NiAgAl3 (Cm)

NiAgAl3 was derived from NiAgCu3 (Cm; itself made from Cu by substitution) by replacing Cu by Ir, then replacing Ir by Al.

Quantum ESPRESSO relaxed the cell in PBEsol, with GBRV 1.5 ultrasoft PBEsol pseudopotentials, cutoffs of 50 Ry for the orbitals and 400 Ry for the density, and Gaussian smearing of 0.1 eV. A copy was also relaxed with the machine-learned potential PET-OMat-S.

Computing times, on virtual CPUs of a shared Intel Xeon server
Method | k-points | One run
PBEsol (Quantum ESPRESSO) | 15×15×15 | 2.8 min on 16 CPUs
OFR2 (VASP) | 15×15×15 | not given
r2SCAN (VASP) | 15×15×15 | not given
PET-OMat-S | n/a | under 1 s on 1 CPU
One run is the wall time to compute the 5-atom cell from scratch, at fixed geometry with those k-points, plus any analysis of its bands, orbitals and charges, which differs between methods.

The cell's proportions changed by 28% as it relaxed. The properties listed below are for a state with no moment on Ni. The density of states is a broadened average over interpolated bands, and can be 20% or more from the value at the Fermi level itself.

The crystal is monoclinic (Cm). Its primitive cell in JSON:
{"lattice_angstrom": [[0.0, -2.7589, 0.0], [-5.1878, 1.3794, 0.1015], [-1.2829, 1.3794, -5.1668]], "species": ["Ni", "Al", "Al", "Al", "Ag"], "fractional": [[0.7813, 0.3767, 0.1858], [0.043, 0.0737, 0.0123], [0.2483, 0.6442, 0.8525], [0.3594, 0.1687, 0.5502], [0.5679, 0.7366, 0.3993]]}

At 0 K, PET-OMat-S finds it unstable, with imaginary vibration in a supercell of 80 atoms (down to 31i cm⁻¹).

Property | PBEsol | PET-OMat-S
Formation energy (eV/atom) | −0.217 | −0.210
Volume per atom (Å³) | 14.86 | 15.32
Bulk modulus (GPa) | n/a | 98
Density of states at E_F (states/eV per atom) | 0.30 | n/a

It has no band gap in PBEsol. RPA@r2SCAN in the program VASP has no result, as it didn't converge within the allowed steps.